Relaxed structures: ZrTaIr2

In ZrTaIr2, one Ir atom in 16 was replaced by Co, Ru or Au. All runs used one cell of 32 atoms, in which the atoms and the lattice relaxed.

ZrTaIr2 (P4/mmm), relaxed in PBEsol:
{"group": "P4/mmm", "cell": {"a": 2.962, "c": 7.512}, "sites": [["Ir", "2h", 0.5, 0.5, 0.2689], ["Ta", "1b", 0, 0, 0.5], ["Zr", "1a", 0, 0, 0]]}

ZrTaIr2 (P4/mmm), relaxed in r2SCAN+rVV10:
{"group": "P4/mmm", "cell": {"a": 2.978, "c": 7.512}, "sites": [["Ir", "2h", 0.5, 0.5, 0.2709], ["Ta", "1b", 0, 0, 0.5], ["Zr", "1a", 0, 0, 0]]}

ZrTaIr2 (P4/mmm), relaxed in HSEsol:
{"group": "P4/mmm", "cell": {"a": 2.966, "c": 7.447}, "sites": [["Ir", "2h", 0.5, 0.5, 0.2731], ["Ta", "1b", 0, 0, 0.5], ["Zr", "1a", 0, 0, 0]]}

ZrTaIr2 (P4/mmm), relaxed in HSE06:
{"group": "P4/mmm", "cell": {"a": 2.993, "c": 7.469}, "sites": [["Ir", "2h", 0.5, 0.5, 0.2745], ["Ta", "1b", 0, 0, 0.5], ["Zr", "1a", 0, 0, 0]]}

Co substituting for Ir in ZrTaIr2 (P4/mmm), 1 in 16, relaxed in r2SCAN:
{"group": "I4mm", "cell": {"a": 8.456, "c": 14.97}, "sites": [["Co", "2a", 0, 0, 0.85], ["Ir", "2a", 0, 0, 0.1275], ["Ir", "2a", 0, 0, 0.3698], ["Ir", "2a", 0, 0, 0.6424], ["Ir", "4b", 0, 0.5, 0.1371], ["Ir", "4b", 0, 0.5, 0.3641], ["Ir", "8c", 0.2479, 0.2479, 0.8644], ["Ir", "8c", 0.2486, 0.2486, 0.6364], ["Ta", "8d", 0, 0.2427, 0.2495], ["Ta", "8d", 0, 0.2534, 0.752], ["Zr", "8d", 0, 0.2505, 0.9975], ["Zr", "8d", 0, 0.2508, 0.5021]]}

Co substituting for Ir in ZrTaIr2 (P4/mmm), 1 in 16, relaxed in PBEsol:
{"group": "I4mm", "cell": {"a": 8.375, "c": 14.955}, "sites": [["Co", "2a", 0, 0, 0.8552], ["Ir", "2a", 0, 0, 0.1296], ["Ir", "2a", 0, 0, 0.3684], ["Ir", "2a", 0, 0, 0.6388], ["Ir", "4b", 0, 0.5, 0.1353], ["Ir", "4b", 0, 0.5, 0.3656], ["Ir", "8c", 0.2486, 0.2486, 0.8658], ["Ir", "8c", 0.2491, 0.2491, 0.6348], ["Ta", "8d", 0, 0.246, 0.2495], ["Ta", "8d", 0, 0.2516, 0.7521], ["Zr", "8d", 0, 0.2496, 0.9978], ["Zr", "8d", 0, 0.2507, 0.5016]]}

Co substituting for Ir in ZrTaIr2 (P4/mmm), 1 in 16, relaxed in r2SCAN+rVV10:
{"group": "I4mm", "cell": {"a": 8.424, "c": 14.947}, "sites": [["Co", "2a", 0, 0, 0.851], ["Ir", "2a", 0, 0, 0.1278], ["Ir", "2a", 0, 0, 0.3698], ["Ir", "2a", 0, 0, 0.6419], ["Ir", "4b", 0, 0.5, 0.1366], ["Ir", "4b", 0, 0.5, 0.3645], ["Ir", "8c", 0.2479, 0.2479, 0.8647], ["Ir", "8c", 0.2487, 0.2487, 0.636], ["Ta", "8d", 0, 0.243, 0.2496], ["Ta", "8d", 0, 0.2535, 0.752], ["Zr", "8d", 0, 0.2502, 0.9975], ["Zr", "8d", 0, 0.2507, 0.5021]]}

Co substituting for Ir in ZrTaIr2 (P4/mmm), 1 in 16, relaxed in HSE06:
{"group": "I4mm", "cell": {"a": 8.471, "c": 14.845}, "sites": [["Co", "2a", 0, 0, 0.848], ["Ir", "2a", 0, 0, 0.1202], ["Ir", "2a", 0, 0, 0.3734], ["Ir", "2a", 0, 0, 0.6467], ["Ir", "4b", 0, 0.5, 0.1388], ["Ir", "4b", 0, 0.5, 0.3634], ["Ir", "8c", 0.2468, 0.2468, 0.8637], ["Ir", "8c", 0.2473, 0.2473, 0.6368], ["Ta", "8d", 0, 0.2356, 0.2492], ["Ta", "8d", 0, 0.2555, 0.7521], ["Zr", "8d", 0, 0.2497, 0.5027], ["Zr", "8d", 0, 0.2534, 0.9973]]}

Ru substituting for Ir in ZrTaIr2 (P4/mmm), 1 in 16, relaxed in r2SCAN:
{"group": "I4mm", "cell": {"a": 8.49, "c": 14.952}, "sites": [["Ir", "2a", 0, 0, 0.1349], ["Ir", "2a", 0, 0, 0.3644], ["Ir", "2a", 0, 0, 0.6394], ["Ir", "4b", 0, 0.5, 0.1367], ["Ir", "4b", 0, 0.5, 0.3637], ["Ir", "8c", 0.2491, 0.2491, 0.3632], ["Ir", "8c", 0.2496, 0.2496, 0.637], ["Ru", "2a", 0, 0, 0.8584], ["Ta", "8d", 0, 0.2482, 0.2499], ["Ta", "8d", 0, 0.2513, 0.7512], ["Zr", "8d", 0, 0.2491, 0.9985], ["Zr", "8d", 0, 0.2498, 0.5007]]}

Ru substituting for Ir in ZrTaIr2 (P4/mmm), 1 in 16, relaxed in PBEsol:
{"group": "I4mm", "cell": {"a": 8.412, "c": 14.924}, "sites": [["Ir", "2a", 0, 0, 0.1323], ["Ir", "2a", 0, 0, 0.367], ["Ir", "2a", 0, 0, 0.6385], ["Ir", "4b", 0, 0.5, 0.135], ["Ir", "4b", 0, 0.5, 0.3652], ["Ir", "8c", 0.2491, 0.2491, 0.3649], ["Ir", "8c", 0.2494, 0.2494, 0.6353], ["Ru", "2a", 0, 0, 0.8595], ["Ta", "8d", 0, 0.2469, 0.2499], ["Ta", "8d", 0, 0.2523, 0.7513], ["Zr", "8d", 0, 0.2491, 0.9982], ["Zr", "8d", 0, 0.25, 0.501]]}

Ru substituting for Ir in ZrTaIr2 (P4/mmm), 1 in 16, relaxed in r2SCAN+rVV10:
{"group": "I4mm", "cell": {"a": 8.459, "c": 14.925}, "sites": [["Ir", "2a", 0, 0, 0.1342], ["Ir", "2a", 0, 0, 0.3652], ["Ir", "2a", 0, 0, 0.6392], ["Ir", "4b", 0, 0.5, 0.1362], ["Ir", "4b", 0, 0.5, 0.3642], ["Ir", "8c", 0.2491, 0.2491, 0.3637], ["Ir", "8c", 0.2495, 0.2495, 0.6365], ["Ru", "2a", 0, 0, 0.8587], ["Ta", "8d", 0, 0.2478, 0.2499], ["Ta", "8d", 0, 0.2516, 0.7512], ["Zr", "8d", 0, 0.249, 0.9984], ["Zr", "8d", 0, 0.2499, 0.5008]]}

Ru substituting for Ir in ZrTaIr2 (P4/mmm), 1 in 16, relaxed in HSE06:
{"group": "I4mm", "cell": {"a": 8.526, "c": 14.794}, "sites": [["Ir", "2a", 0, 0, 0.139], ["Ir", "2a", 0, 0, 0.3601], ["Ir", "2a", 0, 0, 0.6392], ["Ir", "4b", 0, 0.5, 0.1393], ["Ir", "4b", 0, 0.5, 0.3621], ["Ir", "8c", 0.2487, 0.2487, 0.3611], ["Ir", "8c", 0.25, 0.25, 0.6389], ["Ru", "2a", 0, 0, 0.8584], ["Ta", "8d", 0, 0.2489, 0.7514], ["Ta", "8d", 0, 0.2505, 0.2498], ["Zr", "8d", 0, 0.2486, 0.9988], ["Zr", "8d", 0, 0.25, 0.5002]]}

Au substituting for Ir in ZrTaIr2 (P4/mmm), 1 in 16, relaxed in r2SCAN:
{"group": "I4mm", "cell": {"a": 8.439, "c": 15.154}, "sites": [["Au", "2a", 0, 0, 0.8737], ["Ir", "2a", 0, 0, 0.1295], ["Ir", "2a", 0, 0, 0.3702], ["Ir", "2a", 0, 0, 0.6395], ["Ir", "4b", 0, 0.5, 0.1361], ["Ir", "4b", 0, 0.5, 0.3646], ["Ir", "8c", 0.2485, 0.2485, 0.8626], ["Ir", "8c", 0.2498, 0.2498, 0.1338], ["Ta", "8d", 0, 0.2444, 0.2499], ["Ta", "8d", 0, 0.2538, 0.748], ["Zr", "8d", 0, 0.2485, 0.5002], ["Zr", "8d", 0, 0.257, 0.0019]]}

Au substituting for Ir in ZrTaIr2 (P4/mmm), 1 in 16, relaxed in PBEsol:
{"group": "I4mm", "cell": {"a": 8.349, "c": 15.166}, "sites": [["Au", "2a", 0, 0, 0.8722], ["Ir", "2a", 0, 0, 0.1301], ["Ir", "2a", 0, 0, 0.3694], ["Ir", "2a", 0, 0, 0.6364], ["Ir", "4b", 0, 0.5, 0.1343], ["Ir", "4b", 0, 0.5, 0.366], ["Ir", "8c", 0.2485, 0.2485, 0.865], ["Ir", "8c", 0.2497, 0.2497, 0.1329], ["Ta", "8d", 0, 0.2461, 0.25], ["Ta", "8d", 0, 0.2539, 0.7477], ["Zr", "8d", 0, 0.2488, 0.5001], ["Zr", "8d", 0, 0.2557, 0.0021]]}

Au substituting for Ir in ZrTaIr2 (P4/mmm), 1 in 16, relaxed in r2SCAN+rVV10:
{"group": "I4mm", "cell": {"a": 8.403, "c": 15.138}, "sites": [["Au", "2a", 0, 0, 0.873], ["Ir", "2a", 0, 0, 0.1292], ["Ir", "2a", 0, 0, 0.3704], ["Ir", "2a", 0, 0, 0.6387], ["Ir", "4b", 0, 0.5, 0.1356], ["Ir", "4b", 0, 0.5, 0.3649], ["Ir", "8c", 0.2484, 0.2484, 0.8635], ["Ir", "8c", 0.2499, 0.2499, 0.1336], ["Ta", "8d", 0, 0.2443, 0.2499], ["Ta", "8d", 0, 0.2541, 0.748], ["Zr", "8d", 0, 0.2487, 0.5003], ["Zr", "8d", 0, 0.2567, 0.0018]]}

Au substituting for Ir in ZrTaIr2 (P4/mmm), 1 in 16, relaxed in HSEsol:
{"group": "I4mm", "cell": {"a": 8.379, "c": 14.975}, "sites": [["Au", "2a", 0, 0, 0.8729], ["Ir", "2a", 0, 0, 0.1217], ["Ir", "2a", 0, 0, 0.3743], ["Ir", "2a", 0, 0, 0.6444], ["Ir", "4b", 0, 0.5, 0.1365], ["Ir", "4b", 0, 0.5, 0.364], ["Ir", "8c", 0.2471, 0.2471, 0.8626], ["Ir", "8c", 0.2491, 0.2491, 0.6334], ["Ta", "8d", 0, 0.2368, 0.2498], ["Ta", "8d", 0, 0.2574, 0.7484], ["Zr", "8d", 0, 0.2474, 0.5013], ["Zr", "8d", 0, 0.2596, 0.001]]}

Au substituting for Ir in ZrTaIr2 (P4/mmm), 1 in 16, relaxed in HSE06 (doubtful: this method may have relaxed the cell to another structure than the given one):
{"group": "I4mm", "cell": {"a": 8.557, "c": 14.77}, "sites": [["Au", "2a", 0, 0, 0.8902], ["Ir", "2a", 0, 0, 0.1106], ["Ir", "2a", 0, 0, 0.3679], ["Ir", "2a", 0, 0, 0.6461], ["Ir", "4b", 0, 0.5, 0.1429], ["Ir", "4b", 0, 0.5, 0.3604], ["Ir", "8c", 0.248, 0.248, 0.6356], ["Ir", "8c", 0.2497, 0.2497, 0.8581], ["Ta", "8d", 0, 0.2359, 0.2475], ["Ta", "8d", 0, 0.2501, 0.7514], ["Zr", "8d", 0, 0.2419, 0.4999], ["Zr", "8d", 0, 0.2694, 0.0021]]}
